Crystal record: TaPt2Al (P4/mmm)

TaPt2Al was modelled from TaRu2Al (P4/mmm; itself made from TaRu by substitution) by replacing Ru by Pt.

We optimised the atoms and lattice with plane-wave PBEsol in our DFT code, keeping the symmetry. For comparison we relaxed it with the machine-learned potential MACE-MPA-0.

Computing times, on virtual CPUs of a shared Intel Xeon (Granite Rapids) server
Method | k-points | One run
PBEsol (our DFT code) | 13×13×7 | 25 s on 1 CPU
r2SCAN (our DFT code) | 13×13×7 | 53 s on 1 CPU
MACE-MPA-0 | n/a | under 1 s on 1 CPU
One run is the wall time to compute the 4-atom cell from scratch, at fixed geometry with those k-points, plus any analysis of its bands, orbitals and charges, which differs between methods.

The cell's proportions changed by 31% as it relaxed. The plasma energy is the unscreened one, from the bands' slopes on the Fermi surface, which was sampled on a fine grid of its own, and not on the k-mesh. It is not the plasmon's energy, which is shifted by transitions between bands. Among metals that have been measured, Drude fits to optical data mostly come within 10% of such values for simple and noble metals. They are up to about 40% lower for transition metals and their compounds, and lower still for strongly correlated ones. The mean over directions is a root mean square. Spin-orbit coupling can matter with Pt and Ta: in tests on metals with 5d elements, it lowered the plasma energy by 5% typically and 17% at most. The product ρλ of resistivity and mean free path follows from the Fermi surface alone, which was sampled on a fine grid of its own, and not on the k-mesh. It assumes one mean free path λ for all electrons, and gives neither ρ nor λ by itself. The smaller it is, the less resistivity a thin film's or wire's surfaces add. As a guide to real films it is rough: among metals that have been measured, fits to resistivity against thickness match it for some, and are larger for most, at times tenfold. The mean over directions is a harmonic one. Spin-orbit coupling can matter with Pt and Ta: in tests on W and Pt, it raised ρλ by 10 to 25%.

{"space_group": "P4/mmm (No. 123)", "abc_angstrom": [2.865, 2.865, 7.336], "angles": [90, 90, 90], "sites": [["Al", "1c", 0.5, 0.5, 0], ["Pt", "2g", 0, 0, 0.2287], ["Ta", "1d", 0.5, 0.5, 0.5]]}

Property | Method and value
Formation energy (eV/atom) | PBEsol gives −0.806, MACE-MPA-0 gives −0.814
Volume per atom (Å³) | PBEsol gives 15.06, MACE-MPA-0 gives 15.25
Drude plasma energy (mean over directions), in eV | PBEsol gives 5.83
Resistivity times mean free path, ρλ (mean over directions), in 10⁻¹⁶ Ω m² | PBEsol gives 8.90

It has no band gap in PBEsol, and the states at the Fermi level are mainly Pt d and Ta d.

At 0 K, PBEsol in the program VASP finds no imaginary vibration at the zone centre.